Relaxed structures: ScInSiGeO7

In ScInSiGeO7, every Sc atom was replaced by Al, Ga or Y. Each began in the structure of ScInSiGeO7, and the atoms and the lattice relaxed within its symmetry.

AlInSiGeO7 (P1), held on the lattice of ScInSiGeO7, relaxed in PBE:
11
Lattice="-1.0686 0.0166 4.7532 3.3326 -4.3821 -0.0293 3.336 4.3846 0.0025" pbc="T T T"
In 3.14 -1.792 0.174
O 1.543 1.42 0.813
O 1.093 -1.525 1.017
O 3.658 -0.043 1.418
Ge 1.081 0.039 1.915
O 2.74 -3.789 2.216
Si 4.625 0.011 2.802
O 1.801 -0.015 3.569
O 1.46 2.957 3.6
O 4.084 1.239 3.845
Al 2.24 1.601 4.641
